Y2CoP3 (P6/mmm)

The starting structure is that of Y2RhSi3 (P63/mmc), with Rh replaced by Co, and Si replaced by P.

Method
VASP relaxed the atoms and the lattice in PBE, with PBE PAW potentials (P, Co, Y_sv), a 520 eV cutoff, Gaussian smearing of 0.1 eV and 4×4×3 k-points along the computed cell's own vectors. The spins are collinear and spin–orbit coupling is left out, so no moment has an orbital part. An atom's moment is the part within a sphere round it, so the atoms' moments needn't add up to the cell's.

Computing times, on virtual CPUs of a shared Intel Xeon server
Method | k-points | Work | Runs | Total CPU time
PBE (VASP) | 4×4×3 | 1 cell of 24 atoms, relaxed | 5 | 1.9 h
A total includes any relaxation, mostly from another method's geometry, and further runs for band edges, spin states, other properties or references, whose cells and meshes can differ.

A machine-learned potential finds that the relaxed structure, once disturbed, distorts and gains about 52 meV per atom or more. The PBE formation energy is against the pure elements, each relaxed by the same method, and has no fitted corrections. In a test on known compounds, such values lay typically 0.05 eV per atom from measured enthalpies, and over 0.18 in one case of ten. It doesn't show whether the crystal is stable against other compounds.

Results
Net spin moment of the 24-atom cell: PBE gives 0.00 μB
Formation energy: PBE gives −0.926 eV/atom
Volume: PBE gives 17.70 Å³ per atom

In PBE the state given has no atom with a moment of 0.1 μB or more, and no gap or one of under 0.1 eV. Its spins started with sizes of 2.5 μB on Co. The crystal was first relaxed from a start with parallel spins, and two other patterns of signs were then tried at that geometry. Both ended with much the same moments as the first. An order that wasn't tried may lie lower. The relaxation kept the symmetry of the atoms and their starting spins. Any distortions of under 0.02 Å were then averaged out. The crystal started in the space group P63/mmc and ended in P6/mmm.

Structure
The crystal is hexagonal, P6/mmm (No. 191), with a = 7.938 Å, c = 3.892 Å. These and the sites are of the conventional cell, and the computed one has 24 atoms.

Element | Site | Position | Spin moment in PBE (μB)
P | 6l | 0.1767, 0.3534, 0 | 0.00
Co | 2c | 1/3, 2/3, 0 | 0.00
Y | 1b | 0, 0, 1/2 | 0.00
Y | 3g | 0, 1/2, 1/2 | 0.00